Relaxed structures: ZnO2

Films of ZnO2 with (001) faces were cut to different thicknesses. Each has the bulk's composition, and bare surfaces. The in-plane lattice was held at the bulk's, and all atoms relaxed.

The (001) surface of ZnO2 (Pa-3), 4.9 Å film, relaxed in HSE06 (VASP):
12
Lattice="4.8964 0 0 0 4.8964 0 0 0 16.2957" pbc="T T F"
O 4.435 0.478 6.512
O 2.91 2.926 6.512
Zn 4.829 2.408 7.023
Zn 2.516 4.857 7.023
O 2.008 2.01 7.226
O 0.44 4.458 7.226
O 4.457 2.01 9.07
O 2.888 4.458 9.07
Zn 2.38 2.408 9.273
Zn 0.068 4.857 9.273
O 1.986 0.478 9.784
O 0.462 2.926 9.784

The (001) surface of ZnO2 (Pa-3), 4.9 Å film, relaxed in PBEsol (VASP):
12
Lattice="4.8769 0 0 0 4.8769 0 0 0 16.2957" pbc="T T F"
O 4.412 0.485 6.496
O 2.903 2.923 6.496
Zn 4.801 2.397 7.035
Zn 2.514 4.836 7.035
O 1.99 1.995 7.229
O 0.449 4.433 7.229
O 4.428 1.995 9.067
O 2.887 4.433 9.067
Zn 2.363 2.397 9.26
Zn 0.076 4.836 9.26
O 1.973 0.485 9.8
O 0.465 2.923 9.8

The (001) surface of ZnO2 (Pa-3), 4.9 Å film, relaxed in r2SCAN (VASP):
12
Lattice="4.8822 0 0 0 4.8822 0 0 0 16.2957" pbc="T T F"
O 4.413 0.487 6.503
O 2.911 2.928 6.503
Zn 4.811 2.403 7.03
Zn 2.512 4.844 7.03
O 1.99 1.991 7.234
O 0.451 4.433 7.234
O 4.431 1.991 9.062
O 2.892 4.433 9.062
Zn 2.37 2.403 9.266
Zn 0.071 4.844 9.266
O 1.971 0.487 9.793
O 0.47 2.928 9.793

The (001) surface of ZnO2 (Pa-3), 4.9 Å film, relaxed in WC (SIESTA):
12
Lattice="4.875 0 0 0 4.875 0 0 0 16.2957" pbc="T T F"
O 4.416 0.482 6.475
O 2.896 2.919 6.475
Zn 4.789 2.399 7.043
Zn 2.523 4.836 7.043
O 1.986 1.995 7.238
O 0.452 4.432 7.238
O 4.423 1.995 9.058
O 2.889 4.432 9.058
Zn 2.352 2.399 9.253
Zn 0.086 4.836 9.253
O 1.979 0.482 9.821
O 0.459 2.919 9.821

The (001) surface of ZnO2 (Pa-3), 7.3 Å film, relaxed in HSE06 (VASP):
18
Lattice="4.8964 0 0 0 4.8964 0 0 0 18.7342" pbc="T T F"
O 4.439 0.512 6.497
O 2.905 2.961 6.497
Zn 2.499 0.01 6.967
Zn 4.846 2.458 6.967
O 2.02 2.058 7.251
O 0.429 4.506 7.251
O 4.467 2.017 8.967
O 2.878 4.465 8.967
Zn 0 0 9.367
Zn 2.448 2.448 9.367
O 2.019 0.431 9.767
O 0.43 2.879 9.767
O 4.468 0.39 11.484
O 2.877 2.838 11.484
Zn 0.05 2.438 11.767
Zn 2.398 4.886 11.767
O 1.991 1.936 12.237
O 0.457 4.384 12.237

The (001) surface of ZnO2 (Pa-3), 7.3 Å film, relaxed in PBEsol (VASP):
18
Lattice="4.8769 0 0 0 4.8769 0 0 0 18.7342" pbc="T T F"
O 4.417 0.526 6.487
O 2.899 2.964 6.487
Zn 2.494 0.017 6.979
Zn 4.822 2.455 6.979
O 2.003 2.05 7.26
O 0.435 4.489 7.26
O 4.439 2 8.959
O 2.876 4.438 8.959
Zn 0 0 9.367
Zn 2.438 2.438 9.367
O 2.001 0.439 9.775
O 0.438 2.877 9.775
O 4.442 0.388 11.474
O 2.874 2.827 11.474
Zn 0.055 2.422 11.755
Zn 2.383 4.86 11.755
O 1.978 1.913 12.248
O 0.46 4.351 12.248

The (001) surface of ZnO2 (Pa-3), 7.3 Å film, relaxed in r2SCAN (VASP):
18
Lattice="4.8822 0 0 0 4.8822 0 0 0 18.7342" pbc="T T F"
O 4.415 0.529 6.489
O 2.908 2.971 6.489
Zn 2.487 0.019 6.972
Zn 4.837 2.46 6.972
O 2.004 2.048 7.261
O 0.437 4.489 7.261
O 4.443 2 8.957
O 2.88 4.441 8.957
Zn 0 0 9.367
Zn 2.441 2.441 9.367
O 2.002 0.441 9.777
O 0.439 2.882 9.777
O 4.445 0.393 11.473
O 2.878 2.834 11.473
Zn 0.046 2.423 11.762
Zn 2.395 4.864 11.762
O 1.974 1.912 12.245
O 0.467 4.353 12.245

The (001) surface of ZnO2 (Pa-3), 7.3 Å film, relaxed in WC (SIESTA):
18
Lattice="4.875 0 0 0 4.875 0 0 0 18.7342" pbc="T T F"
O 4.42 0.522 6.471
O 2.892 2.96 6.471
Zn 2.497 0.018 6.988
Zn 4.815 2.456 6.988
O 2.003 2.051 7.277
O 0.435 4.488 7.277
O 4.435 1.997 8.958
O 2.878 4.435 8.958
Zn 0 0 9.367
Zn 2.437 2.437 9.367
O 1.997 0.44 9.777
O 0.44 2.878 9.777
O 4.44 0.387 11.457
O 2.872 2.824 11.457
Zn 0.06 2.419 11.746
Zn 2.378 4.857 11.746
O 1.983 1.915 12.263
O 0.455 4.353 12.263

The (001) surface of ZnO2 (Pa-3), 9.8 Å film, relaxed in HSE06 (VASP):
24
Lattice="4.8964 0 0 0 4.8964 0 0 0 21.1728" pbc="T T F"
O 4.44 0.492 6.491
O 2.905 2.94 6.491
Zn 4.842 2.436 6.97
Zn 2.503 4.884 6.97
O 2.017 2.037 7.24
O 0.432 4.485 7.24
O 4.468 2.002 8.965
O 2.877 4.45 8.965
Zn 2.429 2.421 9.33
Zn 0.019 4.869 9.33
O 2.029 0.406 9.792
O 0.42 2.854 9.792
O 4.477 0.406 11.381
O 2.868 2.854 11.381
Zn 4.877 2.421 11.843
Zn 2.467 4.869 11.843
O 2.02 2.002 12.207
O 0.429 4.45 12.207
O 4.465 2.037 13.933
O 2.88 4.485 13.933
Zn 2.393 2.436 14.203
Zn 0.055 4.884 14.203
O 1.992 0.492 14.682
O 0.457 2.94 14.682

The (001) surface of ZnO2 (Pa-3), 9.8 Å film, relaxed in PBEsol (VASP):
24
Lattice="4.8769 0 0 0 4.8769 0 0 0 21.1728" pbc="T T F"
O 4.417 0.502 6.486
O 2.898 2.941 6.486
Zn 4.816 2.429 6.989
Zn 2.499 4.868 6.989
O 1.999 2.026 7.253
O 0.44 4.464 7.253
O 4.44 1.981 8.965
O 2.875 4.419 8.965
Zn 2.416 2.407 9.331
Zn 0.022 4.845 9.331
O 2.013 0.409 9.806
O 0.425 2.848 9.806
O 4.452 0.409 11.367
O 2.864 2.848 11.367
Zn 4.855 2.407 11.841
Zn 2.46 4.845 11.841
O 2.001 1.981 12.208
O 0.437 4.419 12.208
O 4.437 2.026 13.919
O 2.878 4.464 13.919
Zn 2.378 2.429 14.184
Zn 0.061 4.868 14.184
O 1.979 0.502 14.687
O 0.46 2.941 14.687

The (001) surface of ZnO2 (Pa-3), 9.8 Å film, relaxed in r2SCAN (VASP):
24
Lattice="4.8822 0 0 0 4.8822 0 0 0 21.1728" pbc="T T F"
O 4.415 0.503 6.491
O 2.908 2.944 6.491
Zn 4.83 2.428 6.986
Zn 2.493 4.869 6.986
O 2 2.021 7.258
O 0.441 4.462 7.258
O 4.444 1.984 8.963
O 2.88 4.425 8.963
Zn 2.42 2.413 9.332
Zn 0.021 4.854 9.332
O 2.013 0.415 9.807
O 0.428 2.856 9.807
O 4.454 0.415 11.366
O 2.869 2.856 11.366
Zn 4.861 2.413 11.841
Zn 2.462 4.854 11.841
O 2.003 1.984 12.21
O 0.439 4.425 12.21
O 4.441 2.021 13.915
O 2.882 4.462 13.915
Zn 2.389 2.428 14.187
Zn 0.052 4.869 14.187
O 1.974 0.503 14.682
O 0.467 2.944 14.682

The (001) surface of ZnO2 (Pa-3), 9.8 Å film, relaxed in WC (SIESTA):
24
Lattice="4.875 0 0 0 4.875 0 0 0 21.1728" pbc="T T F"
O 4.421 0.496 6.473
O 2.892 2.934 6.473
Zn 4.808 2.427 7.001
Zn 2.504 4.865 7.001
O 1.997 2.024 7.271
O 0.441 4.461 7.271
O 4.435 1.98 8.967
O 2.878 4.418 8.967
Zn 2.414 2.409 9.33
Zn 0.024 4.847 9.33
O 2.011 0.413 9.813
O 0.426 2.851 9.813
O 4.449 0.413 11.36
O 2.864 2.851 11.36
Zn 4.851 2.409 11.843
Zn 2.461 4.847 11.843
O 1.997 1.98 12.206
O 0.44 4.418 12.206
O 4.434 2.024 13.902
O 2.878 4.461 13.902
Zn 2.371 2.427 14.172
Zn 0.067 4.865 14.172
O 1.983 0.496 14.7
O 0.454 2.934 14.7
